Relaxed structures: Fe2SSe

In Fe2SSe, every Fe atom was replaced by Cr, Mn or Co. Each began in the structure of Fe2SSe, and the atoms and the lattice relaxed within its symmetry.

Mn2SSe (P4mm), spin-polarized, relaxed in rev-vdW-DF2 (VASP):
{"group": "P4mm", "cell": {"a": 3.533, "c": 5.572}, "sites": [["Mn", "2c", 0, 0.5, 0.9908], ["S", "1a", 0, 0, 0.7438], ["Se", "1b", 0.5, 0.5, 0.2746]]}

Cr2SSe (P4mm), held on the lattice of Fe2SSe, spin-polarized, relaxed in rev-vdW-DF2 (VASP):
{"group": "P4mm", "cell": {"a": 3.615, "c": 5.207}, "sites": [["Cr", "2c", 0, 0.5, 0.9908], ["S", "1a", 0, 0, 0.7189], ["Se", "1b", 0.5, 0.5, 0.2994]]}
